Relaxed structures: LiGeN

In LiGeN, every Ge atom was replaced by Sn or Pb. Each began in the structure of LiGeN, and the atoms and the lattice relaxed within its symmetry.

LiGeN (P63mc), relaxed in HSE06 (VASP):
{"group": "P6_3mc", "cell": {"a": 2.975, "c": 9.356}, "sites": [["Ge", "2a", 0, 0, 0.2443], ["Li", "2b", "1/3", "2/3", 0.9997], ["N", "2b", "1/3", "2/3", 0.6416]]}

LiGeN (P63mc), relaxed in PBEsol (VASP):
{"group": "P6_3mc", "cell": {"a": 2.978, "c": 9.315}, "sites": [["Ge", "2a", 0, 0, 0.2457], ["Li", "2b", "1/3", "2/3", 0.9998], ["N", "2b", "1/3", "2/3", 0.6401]]}

LiGeN (P63mc), relaxed in LDA (GPAW):
{"group": "P6_3mc", "cell": {"a": 2.958, "c": 9.228}, "sites": [["Ge", "2a", 0, 0, 0.2461], ["Li", "2b", "1/3", "2/3", 0.9996], ["N", "2b", "1/3", "2/3", 0.6399]]}

LiGeN (P63mc), relaxed in mBEEF (VASP):
{"group": "P6_3mc", "cell": {"a": 2.964, "c": 9.372}, "sites": [["Ge", "2a", 0, 0, 0.2426], ["Li", "2b", "1/3", "2/3", 0.0044], ["N", "2b", "1/3", "2/3", 0.6386]]}

LiGeN (P63mc), relaxed in vdW-DF-cx (SIESTA):
{"group": "P6_3mc", "cell": {"a": 3.025, "c": 9.395}, "sites": [["Ge", "2a", 0, 0, 0.2479], ["Li", "2b", "1/3", "2/3", 0.9982], ["N", "2b", "1/3", "2/3", 0.6395]]}

LiSnN (P63mc), relaxed in HSE06 (VASP):
{"group": "P6_3mc", "cell": {"a": 3.233, "c": 9.974}, "sites": [["Li", "2b", "1/3", "2/3", 0.0128], ["N", "2b", "1/3", "2/3", 0.6294], ["Sn", "2a", 0, 0, 0.2433]]}

LiSnN (P63mc), relaxed in PBEsol (VASP):
{"group": "P6_3mc", "cell": {"a": 3.232, "c": 9.874}, "sites": [["Li", "2b", "1/3", "2/3", 0.0123], ["N", "2b", "1/3", "2/3", 0.6278], ["Sn", "2a", 0, 0, 0.2455]]}

LiSnN (P63mc), relaxed in LDA (GPAW):
{"group": "P6_3mc", "cell": {"a": 3.198, "c": 9.735}, "sites": [["Li", "2b", "1/3", "2/3", 0.0113], ["N", "2b", "1/3", "2/3", 0.6286], ["Sn", "2a", 0, 0, 0.2458]]}

LiSnN (P63mc), relaxed in mBEEF (VASP):
{"group": "P6_3mc", "cell": {"a": 3.225, "c": 9.93}, "sites": [["Li", "2b", "1/3", "2/3", 0.0159], ["N", "2b", "1/3", "2/3", 0.6257], ["Sn", "2a", 0, 0, 0.244]]}

LiSnN (P63mc), relaxed in vdW-DF-cx (SIESTA):
{"group": "P6_3mc", "cell": {"a": 3.284, "c": 9.941}, "sites": [["Li", "2b", "1/3", "2/3", 0.0112], ["N", "2b", "1/3", "2/3", 0.6268], ["Sn", "2a", 0, 0, 0.2477]]}

LiPbN (P63mc), relaxed in HSE06 (VASP):
{"group": "P6_3mc", "cell": {"a": 3.37, "c": 10.478}, "sites": [["Li", "2b", "1/3", "2/3", 0.0299], ["N", "2b", "1/3", "2/3", 0.6169], ["Pb", "2a", 0, 0, 0.2388]]}

LiPbN (P63mc), relaxed in PBEsol (VASP):
{"group": "P6_3mc", "cell": {"a": 3.37, "c": 10.131}, "sites": [["Li", "2b", "1/3", "2/3", 0.0262], ["N", "2b", "1/3", "2/3", 0.6157], ["Pb", "2a", 0, 0, 0.2437]]}

LiPbN (P63mc), relaxed in LDA (GPAW):
{"group": "P6_3mc", "cell": {"a": 3.331, "c": 9.904}, "sites": [["Li", "2b", "1/3", "2/3", 0.0235], ["N", "2b", "1/3", "2/3", 0.6168], ["Pb", "2a", 0, 0, 0.2453]]}

LiPbN (P63mc), relaxed in mBEEF (VASP):
{"group": "P6_3mc", "cell": {"a": 3.368, "c": 10.343}, "sites": [["Li", "2b", "1/3", "2/3", 0.0317], ["N", "2b", "1/3", "2/3", 0.6135], ["Pb", "2a", 0, 0, 0.2404]]}

LiPbN (P63mc), relaxed in vdW-DF-cx (SIESTA):
{"group": "P6_3mc", "cell": {"a": 3.426, "c": 10.006}, "sites": [["Li", "2b", "1/3", "2/3", 0.0231], ["N", "2b", "1/3", "2/3", 0.6146], ["Pb", "2a", 0, 0, 0.248]]}

LiSnN (P63mc), held on the lattice of LiGeN, relaxed in HSE06 (VASP):
{"group": "P6_3mc", "cell": {"a": 2.975, "c": 9.356}, "sites": [["Li", "2b", "1/3", "2/3", 0.0087], ["N", "2b", "1/3", "2/3", 0.6241], ["Sn", "2a", 0, 0, 0.2528]]}

LiSnN (P63mc), held on the lattice of LiGeN, relaxed in PBEsol (VASP):
{"group": "P6_3mc", "cell": {"a": 2.978, "c": 9.315}, "sites": [["Li", "2b", "1/3", "2/3", 0.0085], ["N", "2b", "1/3", "2/3", 0.6226], ["Sn", "2a", 0, 0, 0.2545]]}

LiSnN (P63mc), held on the lattice of LiGeN, relaxed in LDA (GPAW):
{"group": "P6_3mc", "cell": {"a": 2.958, "c": 9.228}, "sites": [["Li", "2b", "1/3", "2/3", 0.0073], ["N", "2b", "1/3", "2/3", 0.6239], ["Sn", "2a", 0, 0, 0.2545]]}

LiSnN (P63mc), held on the lattice of LiGeN, relaxed in mBEEF (VASP):
{"group": "P6_3mc", "cell": {"a": 2.964, "c": 9.363}, "sites": [["Li", "2b", "1/3", "2/3", 0.0123], ["N", "2b", "1/3", "2/3", 0.62], ["Sn", "2a", 0, 0, 0.2533]]}

LiSnN (P63mc), held on the lattice of LiGeN, relaxed in vdW-DF-cx (SIESTA):
{"group": "P6_3mc", "cell": {"a": 3.025, "c": 9.395}, "sites": [["Li", "2b", "1/3", "2/3", 0.0073], ["N", "2b", "1/3", "2/3", 0.6219], ["Sn", "2a", 0, 0, 0.2564]]}
